Relaxed structures: In6Se7

A uniaxial stress strained In6Se7 along [010]. Positive strain is tensile. The atoms and the rest of the lattice relaxed, so that the only stress is the imposed one.

In6Se7 (P21/m), relaxed in r2SCAN (VASP):
{"group": "P2_1/m", "cell": {"a": 9.53, "b": 4.096, "c": 17.916, "beta": 100.91}, "sites": [["In", "2e", 0.0175, 0.75, 0.6035], ["In", "2e", 0.0743, 0.75, 0.1279], ["In", "2e", 0.1797, 0.25, 0.8148], ["In", "2e", 0.3286, 0.75, 0.4674], ["In", "2e", 0.3538, 0.25, 0.0478], ["In", "2e", 0.4785, 0.75, 0.275], ["Se", "2e", 0.122, 0.75, 0.3444], ["Se", "2e", 0.1661, 0.75, 0.9969], ["Se", "2e", 0.1693, 0.25, 0.5331], ["Se", "2e", 0.2367, 0.75, 0.7284], ["Se", "2e", 0.2508, 0.25, 0.1816], ["Se", "2e", 0.4419, 0.25, 0.9086], ["Se", "2e", 0.4694, 0.25, 0.408]]}

In6Se7 (P21/m), -1.6% uniaxial strain along [010], relaxed in r2SCAN (VASP):
{"group": "P2_1/m", "cell": {"a": 9.568, "b": 4.03, "c": 18.022, "beta": 100.81}, "sites": [["In", "2e", 0.0189, 0.75, 0.6028], ["In", "2e", 0.0742, 0.75, 0.128], ["In", "2e", 0.1794, 0.25, 0.8152], ["In", "2e", 0.3289, 0.75, 0.4665], ["In", "2e", 0.3549, 0.25, 0.0486], ["In", "2e", 0.4805, 0.75, 0.2742], ["Se", "2e", 0.1216, 0.75, 0.3448], ["Se", "2e", 0.1661, 0.75, 0.9978], ["Se", "2e", 0.1697, 0.25, 0.5331], ["Se", "2e", 0.2369, 0.75, 0.7281], ["Se", "2e", 0.2515, 0.25, 0.1822], ["Se", "2e", 0.4406, 0.25, 0.9088], ["Se", "2e", 0.4715, 0.25, 0.4082]]}

In6Se7 (P21/m), -1.6% uniaxial strain along [010], relaxed in PBEsol (VASP):
{"group": "P2_1/m", "cell": {"a": 9.447, "b": 4.004, "c": 17.596, "beta": 100.55}, "sites": [["In", "2e", 0.0169, 0.75, 0.6058], ["In", "2e", 0.0599, 0.75, 0.1213], ["In", "2e", 0.1835, 0.25, 0.8104], ["In", "2e", 0.3269, 0.75, 0.4658], ["In", "2e", 0.3523, 0.25, 0.0471], ["In", "2e", 0.4631, 0.75, 0.2699], ["Se", "2e", 0.1216, 0.75, 0.3375], ["Se", "2e", 0.1616, 0.75, 0.9901], ["Se", "2e", 0.1693, 0.25, 0.5316], ["Se", "2e", 0.2403, 0.25, 0.1802], ["Se", "2e", 0.2509, 0.75, 0.7235], ["Se", "2e", 0.4466, 0.25, 0.9068], ["Se", "2e", 0.4708, 0.25, 0.4054]]}

In6Se7 (P21/m), -0.8% uniaxial strain along [010], relaxed in r2SCAN (VASP):
{"group": "P2_1/m", "cell": {"a": 9.549, "b": 4.063, "c": 17.97, "beta": 100.86}, "sites": [["In", "2e", 0.0183, 0.75, 0.6031], ["In", "2e", 0.0743, 0.75, 0.128], ["In", "2e", 0.1795, 0.25, 0.815], ["In", "2e", 0.3288, 0.75, 0.4669], ["In", "2e", 0.3544, 0.25, 0.0482], ["In", "2e", 0.4796, 0.75, 0.2746], ["Se", "2e", 0.1218, 0.75, 0.3446], ["Se", "2e", 0.1661, 0.75, 0.9974], ["Se", "2e", 0.1695, 0.25, 0.5331], ["Se", "2e", 0.2369, 0.75, 0.7283], ["Se", "2e", 0.2512, 0.25, 0.1819], ["Se", "2e", 0.4413, 0.25, 0.9087], ["Se", "2e", 0.4704, 0.25, 0.4081]]}

In6Se7 (P21/m), -0.8% uniaxial strain along [010], relaxed in PBEsol (VASP):
{"group": "P2_1/m", "cell": {"a": 9.425, "b": 4.037, "c": 17.551, "beta": 100.57}, "sites": [["In", "2e", 0.0163, 0.75, 0.6061], ["In", "2e", 0.0605, 0.75, 0.1216], ["In", "2e", 0.1839, 0.25, 0.8104], ["In", "2e", 0.3268, 0.75, 0.4664], ["In", "2e", 0.3519, 0.25, 0.0468], ["In", "2e", 0.4622, 0.75, 0.2703], ["Se", "2e", 0.1219, 0.75, 0.3375], ["Se", "2e", 0.1617, 0.75, 0.9899], ["Se", "2e", 0.1691, 0.25, 0.5318], ["Se", "2e", 0.2402, 0.25, 0.1802], ["Se", "2e", 0.2506, 0.75, 0.7238], ["Se", "2e", 0.4474, 0.25, 0.9067], ["Se", "2e", 0.4697, 0.25, 0.4053]]}

In6Se7 (P21/m), +0.8% uniaxial strain along [010], relaxed in r2SCAN (VASP):
{"group": "P2_1/m", "cell": {"a": 9.513, "b": 4.129, "c": 17.861, "beta": 100.96}, "sites": [["In", "2e", 0.0166, 0.75, 0.6039], ["In", "2e", 0.0744, 0.75, 0.1278], ["In", "2e", 0.1799, 0.25, 0.8146], ["In", "2e", 0.3283, 0.75, 0.4679], ["In", "2e", 0.3533, 0.25, 0.0474], ["In", "2e", 0.4776, 0.75, 0.2754], ["Se", "2e", 0.1225, 0.75, 0.3442], ["Se", "2e", 0.1662, 0.75, 0.9965], ["Se", "2e", 0.1691, 0.25, 0.5331], ["Se", "2e", 0.2365, 0.75, 0.7285], ["Se", "2e", 0.2504, 0.25, 0.1813], ["Se", "2e", 0.4425, 0.25, 0.9085], ["Se", "2e", 0.4684, 0.25, 0.4079]]}

In6Se7 (P21/m), +0.8% uniaxial strain along [010], relaxed in PBEsol (VASP):
{"group": "P2_1/m", "cell": {"a": 9.385, "b": 4.102, "c": 17.453, "beta": 100.61}, "sites": [["In", "2e", 0.0147, 0.75, 0.6069], ["In", "2e", 0.0616, 0.75, 0.1219], ["In", "2e", 0.1845, 0.25, 0.8104], ["In", "2e", 0.3263, 0.75, 0.4677], ["In", "2e", 0.3512, 0.25, 0.0462], ["In", "2e", 0.46, 0.75, 0.2713], ["Se", "2e", 0.1231, 0.75, 0.3374], ["Se", "2e", 0.1622, 0.75, 0.9894], ["Se", "2e", 0.1685, 0.25, 0.532], ["Se", "2e", 0.2401, 0.25, 0.1801], ["Se", "2e", 0.2498, 0.75, 0.7243], ["Se", "2e", 0.4488, 0.25, 0.9066], ["Se", "2e", 0.4671, 0.25, 0.4053]]}

In6Se7 (P21/m), +1.6% uniaxial strain along [010], relaxed in r2SCAN (VASP):
{"group": "P2_1/m", "cell": {"a": 9.495, "b": 4.161, "c": 17.805, "beta": 100.98}, "sites": [["In", "2e", 0.0155, 0.75, 0.6044], ["In", "2e", 0.0743, 0.75, 0.1276], ["In", "2e", 0.1802, 0.25, 0.8144], ["In", "2e", 0.328, 0.75, 0.4685], ["In", "2e", 0.3527, 0.25, 0.0469], ["In", "2e", 0.476, 0.75, 0.2758], ["Se", "2e", 0.1231, 0.75, 0.344], ["Se", "2e", 0.1662, 0.75, 0.9959], ["Se", "2e", 0.1688, 0.25, 0.533], ["Se", "2e", 0.2362, 0.75, 0.7286], ["Se", "2e", 0.2498, 0.25, 0.1809], ["Se", "2e", 0.4431, 0.25, 0.9084], ["Se", "2e", 0.4673, 0.25, 0.4078]]}

In6Se7 (P21/m), +1.6% uniaxial strain along [010], relaxed in PBEsol (VASP):
{"group": "P2_1/m", "cell": {"a": 9.365, "b": 4.135, "c": 17.403, "beta": 100.62}, "sites": [["In", "2e", 0.0138, 0.75, 0.6073], ["In", "2e", 0.0623, 0.75, 0.1221], ["In", "2e", 0.1849, 0.25, 0.8104], ["In", "2e", 0.3261, 0.75, 0.4683], ["In", "2e", 0.3507, 0.25, 0.0458], ["In", "2e", 0.459, 0.75, 0.2718], ["Se", "2e", 0.1238, 0.75, 0.3373], ["Se", "2e", 0.1624, 0.75, 0.9892], ["Se", "2e", 0.1682, 0.25, 0.5321], ["Se", "2e", 0.24, 0.25, 0.18], ["Se", "2e", 0.2492, 0.75, 0.7246], ["Se", "2e", 0.4496, 0.25, 0.9065], ["Se", "2e", 0.466, 0.25, 0.4052]]}

In6Se7 (P21/m), +1.6% uniaxial strain along [010], other dimensions held, relaxed in r2SCAN (VASP):
{"group": "P2_1/m", "cell": {"a": 9.529, "b": 4.161, "c": 17.914, "beta": 100.91}, "sites": [["In", "2e", 0.0158, 0.75, 0.6039], ["In", "2e", 0.075, 0.75, 0.128], ["In", "2e", 0.1803, 0.25, 0.8148], ["In", "2e", 0.3283, 0.75, 0.4685], ["In", "2e", 0.3531, 0.25, 0.0471], ["In", "2e", 0.4759, 0.75, 0.2761], ["Se", "2e", 0.1233, 0.75, 0.3451], ["Se", "2e", 0.167, 0.75, 0.9971], ["Se", "2e", 0.1684, 0.25, 0.5329], ["Se", "2e", 0.2346, 0.75, 0.7288], ["Se", "2e", 0.2503, 0.25, 0.1808], ["Se", "2e", 0.4423, 0.25, 0.9087], ["Se", "2e", 0.4678, 0.25, 0.4084]]}

In6Se7 (P21/m), +1.6% uniaxial strain along [010], other dimensions held, relaxed in PBEsol (VASP):
{"group": "P2_1/m", "cell": {"a": 9.405, "b": 4.135, "c": 17.503, "beta": 100.58}, "sites": [["In", "2e", 0.0144, 0.75, 0.6067], ["In", "2e", 0.0631, 0.75, 0.1227], ["In", "2e", 0.1849, 0.25, 0.811], ["In", "2e", 0.3264, 0.75, 0.468], ["In", "2e", 0.3509, 0.25, 0.046], ["In", "2e", 0.4599, 0.75, 0.2721], ["Se", "2e", 0.1235, 0.75, 0.3385], ["Se", "2e", 0.1628, 0.75, 0.9904], ["Se", "2e", 0.168, 0.25, 0.5319], ["Se", "2e", 0.2407, 0.25, 0.1799], ["Se", "2e", 0.2475, 0.75, 0.725], ["Se", "2e", 0.4488, 0.25, 0.9069], ["Se", "2e", 0.4668, 0.25, 0.4058]]}
